Relaxed structures: C5H8O3S2

Hydrostatic pressure was applied to C5H8O3S2. The atoms and the lattice relaxed at each pressure.

C5H8O3S2 (P21/c), relaxed in HSE06+D3 (VASP):
{"group": "P2_1/c", "cell": {"a": 4.666, "b": 14.833, "c": 11.85, "beta": 102.27}, "sites": [["C", "4e", 0.1462, 0.1843, 0.1126], ["C", "4e", 0.1495, 0.6168, 0.9924], ["C", "4e", 0.3009, 0.706, 0.9921], ["C", "4e", 0.3487, 0.0043, 0.8302], ["C", "4e", 0.4894, 0.5793, 0.2953], ["H", "4e", 0.1689, 0.0059, 0.4428], ["H", "4e", 0.1822, 0.0283, 0.7574], ["H", "4e", 0.2436, 0.5089, 0.4024], ["H", "4e", 0.3328, 0.6342, 0.2705], ["H", "4e", 0.3773, 0.7136, 0.912], ["H", "4e", 0.4005, 0.067, 0.2759], ["H", "4e", 0.4905, 0.5579, 0.645], ["H", "4e", 0.4946, 0.7044, 0.0633], ["O", "4e", 0.0395, 0.102, 0.4519], ["O", "4e", 0.2544, 0.5556, 0.9329], ["O", "4e", 0.2905, 0.1083, 0.1063], ["S", "4e", 0.0994, 0.6978, 0.5191], ["S", "4e", 0.1893, 0.2465, 0.7217]]}

C5H8O3S2 (P21/c), relaxed in rVV10 (our DFT code):
{"group": "P2_1/c", "cell": {"a": 4.648, "b": 14.563, "c": 11.643, "beta": 100.53}, "sites": [["C", "4e", 0.1416, 0.179, 0.1138], ["C", "4e", 0.1554, 0.621, 0.995], ["C", "4e", 0.3127, 0.712, 0.997], ["C", "4e", 0.3362, 0.0107, 0.8188], ["C", "4e", 0.4795, 0.5769, 0.2881], ["H", "4e", 0.1602, 0.0298, 0.7464], ["H", "4e", 0.1794, 0.0049, 0.4442], ["H", "4e", 0.2415, 0.0019, 0.8979], ["H", "4e", 0.3263, 0.6348, 0.2715], ["H", "4e", 0.4022, 0.7196, 0.9167], ["H", "4e", 0.4113, 0.0687, 0.2873], ["H", "4e", 0.4941, 0.0674, 0.833], ["H", "4e", 0.4977, 0.7109, 0.0716], ["O", "4e", 0.044, 0.1056, 0.4499], ["O", "4e", 0.2703, 0.558, 0.9344], ["O", "4e", 0.2923, 0.1009, 0.1105], ["S", "4e", 0.1031, 0.6876, 0.5214], ["S", "4e", 0.1767, 0.2453, 0.7215]]}

C5H8O3S2 (P21/c), relaxed in r2SCAN+D3(BJ) (our DFT code):
{"group": "P2_1/c", "cell": {"a": 4.686, "b": 14.495, "c": 11.662, "beta": 100.73}, "sites": [["C", "4e", 0.1455, 0.1819, 0.1142], ["C", "4e", 0.1519, 0.6201, 0.995], ["C", "4e", 0.3055, 0.7114, 0.9958], ["C", "4e", 0.3345, 0.0047, 0.8176], ["C", "4e", 0.4786, 0.5825, 0.2882], ["H", "4e", 0.1612, 0.0231, 0.7452], ["H", "4e", 0.1795, 0.0054, 0.447], ["H", "4e", 0.2405, 0.5043, 0.3956], ["H", "4e", 0.3287, 0.6406, 0.2712], ["H", "4e", 0.3924, 0.7184, 0.9159], ["H", "4e", 0.413, 0.0742, 0.2863], ["H", "4e", 0.4887, 0.0616, 0.832], ["H", "4e", 0.4893, 0.7107, 0.0695], ["O", "4e", 0.0464, 0.1053, 0.4519], ["O", "4e", 0.2684, 0.5572, 0.9376], ["O", "4e", 0.299, 0.1055, 0.1111], ["S", "4e", 0.0981, 0.6892, 0.519], ["S", "4e", 0.1765, 0.243, 0.7212]]}

C5H8O3S2 (P21/c), at 1 GPa, relaxed in HSE06+D3 (VASP):
{"group": "P2_1/c", "cell": {"a": 4.59, "b": 14.342, "c": 11.376, "beta": 99.98}, "sites": [["C", "4e", 0.1364, 0.1789, 0.1112], ["C", "4e", 0.1548, 0.6206, 0.9963], ["C", "4e", 0.3118, 0.7123, 0.9994], ["C", "4e", 0.3448, 0.0114, 0.8178], ["C", "4e", 0.4893, 0.5775, 0.2891], ["H", "4e", 0.1649, 0.0285, 0.7453], ["H", "4e", 0.1807, 0.0058, 0.4435], ["H", "4e", 0.2542, 0.0045, 0.8998], ["H", "4e", 0.3338, 0.6355, 0.2733], ["H", "4e", 0.4016, 0.0707, 0.2883], ["H", "4e", 0.4058, 0.7195, 0.9184], ["H", "4e", 0.496, 0.7105, 0.0751], ["H", "4e", 0.4982, 0.5689, 0.672], ["O", "4e", 0.0472, 0.1047, 0.4483], ["O", "4e", 0.2704, 0.558, 0.9351], ["O", "4e", 0.2864, 0.1004, 0.1095], ["S", "4e", 0.104, 0.6876, 0.5238], ["S", "4e", 0.1711, 0.2445, 0.7186]]}

C5H8O3S2 (P21/c), at 1 GPa, relaxed in rVV10 (our DFT code):
{"group": "P2_1/c", "cell": {"a": 4.569, "b": 14.133, "c": 11.319, "beta": 99.04}, "sites": [["C", "4e", 0.1356, 0.1735, 0.1085], ["C", "4e", 0.1585, 0.6246, 0.0009], ["C", "4e", 0.3202, 0.7181, 0.008], ["C", "4e", 0.3224, 0.0156, 0.8115], ["C", "4e", 0.4778, 0.5746, 0.2858], ["H", "4e", 0.1373, 0.029, 0.7392], ["H", "4e", 0.1895, 0.0038, 0.4453], ["H", "4e", 0.2344, 0.0101, 0.896], ["H", "4e", 0.3286, 0.6359, 0.274], ["H", "4e", 0.4089, 0.0689, 0.2924], ["H", "4e", 0.4267, 0.7263, 0.9286], ["H", "4e", 0.4735, 0.0762, 0.8165], ["H", "4e", 0.496, 0.7163, 0.0872], ["O", "4e", 0.0512, 0.107, 0.4452], ["O", "4e", 0.2831, 0.5614, 0.9379], ["O", "4e", 0.2928, 0.0934, 0.1097], ["S", "4e", 0.1037, 0.6784, 0.5298], ["S", "4e", 0.1616, 0.2448, 0.7144]]}

C5H8O3S2 (P21/c), at 1 GPa, relaxed in r2SCAN+D3(BJ) (our DFT code):
{"group": "P2_1/c", "cell": {"a": 4.582, "b": 14.026, "c": 11.323, "beta": 99.21}, "sites": [["C", "4e", 0.1364, 0.1752, 0.1105], ["C", "4e", 0.157, 0.6239, 0.9994], ["C", "4e", 0.3169, 0.7177, 0.0047], ["C", "4e", 0.3236, 0.0119, 0.81], ["C", "4e", 0.4791, 0.5782, 0.285], ["H", "4e", 0.14, 0.0249, 0.738], ["H", "4e", 0.1886, 0.0049, 0.4472], ["H", "4e", 0.2371, 0.0064, 0.8939], ["H", "4e", 0.332, 0.6397, 0.273], ["H", "4e", 0.4089, 0.0724, 0.2927], ["H", "4e", 0.42, 0.725, 0.9252], ["H", "4e", 0.4726, 0.0727, 0.8149], ["H", "4e", 0.4937, 0.716, 0.0826], ["O", "4e", 0.0519, 0.1074, 0.4481], ["O", "4e", 0.2811, 0.5601, 0.9393], ["O", "4e", 0.2955, 0.0964, 0.1115], ["S", "4e", 0.103, 0.6793, 0.5259], ["S", "4e", 0.16, 0.2435, 0.7159]]}

C5H8O3S2 (P21/c), at 2 GPa, relaxed in HSE06+D3 (VASP):
{"group": "P2_1/c", "cell": {"a": 4.565, "b": 13.855, "c": 11.098, "beta": 98.47}, "sites": [["C", "4e", 0.122, 0.1726, 0.1105], ["C", "4e", 0.1605, 0.6247, 0.9996], ["C", "4e", 0.3233, 0.7188, 0.0058], ["C", "4e", 0.3458, 0.0178, 0.8047], ["C", "4e", 0.4949, 0.5757, 0.2842], ["H", "4e", 0.1531, 0.0268, 0.7353], ["H", "4e", 0.1889, 0.0057, 0.4449], ["H", "4e", 0.2722, 0.0187, 0.8937], ["H", "4e", 0.3422, 0.6366, 0.2771], ["H", "4e", 0.3977, 0.0746, 0.297], ["H", "4e", 0.4333, 0.7251, 0.9257], ["H", "4e", 0.4942, 0.0783, 0.7981], ["H", "4e", 0.4968, 0.7166, 0.0856], ["O", "4e", 0.05, 0.1081, 0.4461], ["O", "4e", 0.2785, 0.0922, 0.1127], ["O", "4e", 0.2822, 0.56, 0.9375], ["S", "4e", 0.1145, 0.6764, 0.5262], ["S", "4e", 0.1478, 0.2447, 0.7158]]}

C5H8O3S2 (P21/c), at 2 GPa, relaxed in rVV10 (our DFT code):
{"group": "P2_1/c", "cell": {"a": 4.539, "b": 13.777, "c": 11.09, "beta": 97.98}, "sites": [["C", "4e", 0.1165, 0.1687, 0.1087], ["C", "4e", 0.1663, 0.6274, 0.0022], ["C", "4e", 0.3333, 0.0207, 0.801], ["C", "4e", 0.3352, 0.7221, 0.0112], ["C", "4e", 0.4901, 0.5733, 0.282], ["H", "4e", 0.1362, 0.0276, 0.7321], ["H", "4e", 0.194, 0.0043, 0.4454], ["H", "4e", 0.2612, 0.0224, 0.8914], ["H", "4e", 0.3418, 0.6364, 0.2776], ["H", "4e", 0.3989, 0.0728, 0.2996], ["H", "4e", 0.4516, 0.7291, 0.9317], ["H", "4e", 0.4782, 0.083, 0.7914], ["H", "4e", 0.4953, 0.2195, 0.407], ["O", "4e", 0.0491, 0.1099, 0.4438], ["O", "4e", 0.2773, 0.0869, 0.1126], ["O", "4e", 0.2921, 0.5619, 0.938], ["S", "4e", 0.1216, 0.6702, 0.5306], ["S", "4e", 0.1388, 0.2451, 0.7134]]}

C5H8O3S2 (P21/c), at 2 GPa, relaxed in r2SCAN+D3(BJ) (our DFT code):
{"group": "P2_1/c", "cell": {"a": 4.538, "b": 13.673, "c": 11.083, "beta": 98.06}, "sites": [["C", "4e", 0.1194, 0.1701, 0.11], ["C", "4e", 0.1636, 0.6267, 0.0013], ["C", "4e", 0.3304, 0.7218, 0.0091], ["C", "4e", 0.3326, 0.0175, 0.8004], ["C", "4e", 0.4902, 0.5762, 0.2814], ["H", "4e", 0.1392, 0.0249, 0.7309], ["H", "4e", 0.1941, 0.0051, 0.4474], ["H", "4e", 0.2579, 0.0183, 0.8895], ["H", "4e", 0.3435, 0.6395, 0.276], ["H", "4e", 0.3982, 0.0751, 0.2993], ["H", "4e", 0.4449, 0.7284, 0.9297], ["H", "4e", 0.4774, 0.08, 0.7929], ["H", "4e", 0.4995, 0.2194, 0.4101], ["O", "4e", 0.052, 0.11, 0.4464], ["O", "4e", 0.282, 0.0896, 0.1138], ["O", "4e", 0.2905, 0.5611, 0.9398], ["S", "4e", 0.1177, 0.6711, 0.5278], ["S", "4e", 0.1386, 0.244, 0.7142]]}
